Hexagonal CsKLa2O4 from first principles

CsKLa2O4 was modelled from CsRbLa2O4 (P-6m2) by replacing Rb by K.

How was it computed?
VASP relaxed the cell in r2SCAN, with PBE PAW potentials (O, K_sv, Cs_sv, La), a 520 eV cutoff, Gaussian smearing of 0.02 eV. That geometry also served for the hybrid HSE06 (Quantum ESPRESSO).

Computing times, on virtual CPUs of a shared Intel Xeon server
Method | k-points | One run
r2SCAN (VASP) | 8×8×2 | not given
MS-PBEl (VASP) | 8×8×2 | not given
HSE06 (Quantum ESPRESSO) | 4×4×1 | 4.4 min on 6 CPUs
DD-RSH-CAM (VASP) | 4×4×1 | not given
HSE06+BSE (VASP) | 7×7×2 | not given
One run is the wall time to compute the 8-atom cell from scratch, at fixed geometry with those k-points, plus any analysis of its bands, orbitals and charges, which differs between methods. One run of DD-RSH-CAM (VASP) leaves out the run for its permittivity. The time of a method with +BSE in its name includes its semilocal bands and screening, but not the run whose gap it borrows.

The HSE06 k-mesh misses a band edge, which was reached by a step of 0.12 eV along the r2SCAN bands. For the thermal conductivity, force constants were fitted to randomly displaced supercells, with k-meshes of their own, for the phonons' Boltzmann equation with three-phonon, four-phonon and isotope scattering. The crystal is perfect, ordered and at its 0 K volume, and conduction and scattering by electrons are left out. With r2SCAN or PBEsol, half of about 90 measured crystals came within a fifth and nine in ten within a factor of 2, not counting the softest and most anharmonic, for which no value is given. Heat that tunnels between modes is added, by Wigner's formula. Where no program gave Born charges under r2SCAN, PBEsol's were used, which in eleven tests changed a value by up to 4%. A random alloy can conduct several times less than an ordered one, and tens of times less if its masses differ widely. A learned potential lacks long-range dipole forces, and is typically 10 to 25% from DFT.

Where are the atoms?
The crystal is hexagonal (P-6m2). Its primitive cell in fractional coordinates:
a, b, c = 3.736, 3.736, 13.162 Å; α, β, γ = 90°, 90°, 120°
O 0 0 0.3532
O 0 0 0.6468
O 0.3333 0.6667 0.1724
O 0.3333 0.6667 0.8276
K 0.3333 0.6667 0.5
Cs 0 0 0
La 0.6667 0.3333 0.2626
La 0.6667 0.3333 0.7374

What is known of its stability?
At 0 K, r2SCAN finds no imaginary vibration at the zone centre.

What does the calculation predict?
Method | Band gap (eV) | Formation energy (eV/atom) | Volume per atom (Å³) | Mean lattice thermal conductivity at 300 K (W/(m K))
r2SCAN | 3.55 | −2.885 | 19.89 | 4.13
HSE06 | 4.41 | n/a | n/a | n/a

In r2SCAN the valence edge is mainly O p; the conduction edge is mainly Cs d and La d. The hybrid DD-RSH-CAM in the program VASP disagrees on the band gap, giving 5.73 eV. r2SCAN+D3(BJ) in the program GPAW has no result, as it didn't converge within the allowed steps. Excitons were added by the Bethe-Salpeter equation (HSE06+BSE, in VASP), on PBEsol bands moved rigidly to the gap of HSE06. The equation's k-mesh and limited bands can put its refractive index 5% off, or 10% near the absorption edge. HSE06's gap is often 1 to 3 eV too narrow in a wide-gap crystal, and about 1 eV in a thin film, which puts the excitons too low by as much, and an index up to 15% too high. In HSE06+BSE, the mean refractive index at 589 nm is 2.06.